Relaxed structures: HfZrSi2

A uniaxial stress strained HfZrSi2 along [100]. Positive strain is tensile. Indices refer to the conventional cell of the ordered crystal (P4/mmm). On the cubic axes of the simpler crystal in which Zr and Hf aren't told apart, [100] is of the type <110>. The atoms and the rest of the lattice relaxed, so that the only stress is the imposed one.

HfZrSi2 (P4/mmm), relaxed in SCAN (VASP):
{"group": "P4/mmm", "cell": {"a": 3.781, "c": 5.347}, "sites": [["Hf", "1a", 0, 0, 0], ["Si", "1b", 0, 0, 0.5], ["Si", "1c", 0.5, 0.5, 0], ["Zr", "1d", 0.5, 0.5, 0.5]]}

HfZrSi2 (P4/mmm), +1% uniaxial strain along [100], relaxed in r2SCAN (VASP):
{"group": "Pmmm", "cell": {"a": 3.772, "b": 3.836, "c": 5.367}, "sites": [["Hf", "1a", 0, 0, 0], ["Si", "1c", 0, 0, 0.5], ["Si", "1f", 0.5, 0.5, 0], ["Zr", "1h", 0.5, 0.5, 0.5]]}

HfZrSi2 (P4/mmm), +1% uniaxial strain along [100], relaxed in PBEsol (VASP):
{"group": "Pmmm", "cell": {"a": 3.734, "b": 3.799, "c": 5.319}, "sites": [["Hf", "1a", 0, 0, 0], ["Si", "1c", 0, 0, 0.5], ["Si", "1f", 0.5, 0.5, 0], ["Zr", "1h", 0.5, 0.5, 0.5]]}

HfZrSi2 (P4/mmm), +1% uniaxial strain along [100], relaxed in SCAN (VASP):
{"group": "Pmmm", "cell": {"a": 3.756, "b": 3.819, "c": 5.344}, "sites": [["Hf", "1a", 0, 0, 0], ["Si", "1c", 0, 0, 0.5], ["Si", "1f", 0.5, 0.5, 0], ["Zr", "1h", 0.5, 0.5, 0.5]]}

HfZrSi2 (P4/mmm), +2% uniaxial strain along [100], relaxed in r2SCAN (VASP):
{"group": "Pmmm", "cell": {"a": 3.747, "b": 3.874, "c": 5.363}, "sites": [["Hf", "1a", 0, 0, 0], ["Si", "1c", 0, 0, 0.5], ["Si", "1f", 0.5, 0.5, 0], ["Zr", "1h", 0.5, 0.5, 0.5]]}

HfZrSi2 (P4/mmm), +2% uniaxial strain along [100], relaxed in PBEsol (VASP):
{"group": "Pmmm", "cell": {"a": 3.704, "b": 3.837, "c": 5.318}, "sites": [["Hf", "1a", 0, 0, 0], ["Si", "1c", 0, 0, 0.5], ["Si", "1f", 0.5, 0.5, 0], ["Zr", "1h", 0.5, 0.5, 0.5]]}

HfZrSi2 (P4/mmm), +2% uniaxial strain along [100], relaxed in SCAN (VASP):
{"group": "Pmmm", "cell": {"a": 3.729, "b": 3.857, "c": 5.341}, "sites": [["Hf", "1a", 0, 0, 0], ["Si", "1c", 0, 0, 0.5], ["Si", "1f", 0.5, 0.5, 0], ["Zr", "1h", 0.5, 0.5, 0.5]]}

HfZrSi2 (P4/mmm), +3% uniaxial strain along [100], relaxed in r2SCAN (VASP):
{"group": "Pmmm", "cell": {"a": 3.722, "b": 3.912, "c": 5.359}, "sites": [["Hf", "1a", 0, 0, 0], ["Si", "1c", 0, 0, 0.5], ["Si", "1f", 0.5, 0.5, 0], ["Zr", "1h", 0.5, 0.5, 0.5]]}

HfZrSi2 (P4/mmm), +3% uniaxial strain along [100], relaxed in PBEsol (VASP):
{"group": "Pmmm", "cell": {"a": 3.674, "b": 3.874, "c": 5.316}, "sites": [["Hf", "1a", 0, 0, 0], ["Si", "1c", 0, 0, 0.5], ["Si", "1f", 0.5, 0.5, 0], ["Zr", "1h", 0.5, 0.5, 0.5]]}

HfZrSi2 (P4/mmm), +3% uniaxial strain along [100], relaxed in SCAN (VASP):
{"group": "Pmmm", "cell": {"a": 3.703, "b": 3.895, "c": 5.338}, "sites": [["Hf", "1a", 0, 0, 0], ["Si", "1c", 0, 0, 0.5], ["Si", "1f", 0.5, 0.5, 0], ["Zr", "1h", 0.5, 0.5, 0.5]]}

HfZrSi2 (P4/mmm), +3% uniaxial strain along [100], other dimensions held, relaxed in r2SCAN (VASP):
{"group": "Pmmm", "cell": {"a": 3.798, "b": 3.912, "c": 5.37}, "sites": [["Hf", "1a", 0, 0, 0], ["Si", "1c", 0, 0, 0.5], ["Si", "1f", 0.5, 0.5, 0], ["Zr", "1h", 0.5, 0.5, 0.5]]}

HfZrSi2 (P4/mmm), +3% uniaxial strain along [100], other dimensions held, relaxed in PBEsol (VASP):
{"group": "Pmmm", "cell": {"a": 3.761, "b": 3.874, "c": 5.321}, "sites": [["Hf", "1a", 0, 0, 0], ["Si", "1c", 0, 0, 0.5], ["Si", "1f", 0.5, 0.5, 0], ["Zr", "1h", 0.5, 0.5, 0.5]]}

HfZrSi2 (P4/mmm), +3% uniaxial strain along [100], other dimensions held, relaxed in SCAN (VASP):
{"group": "Pmmm", "cell": {"a": 3.781, "b": 3.895, "c": 5.347}, "sites": [["Hf", "1a", 0, 0, 0], ["Si", "1c", 0, 0, 0.5], ["Si", "1f", 0.5, 0.5, 0], ["Zr", "1h", 0.5, 0.5, 0.5]]}
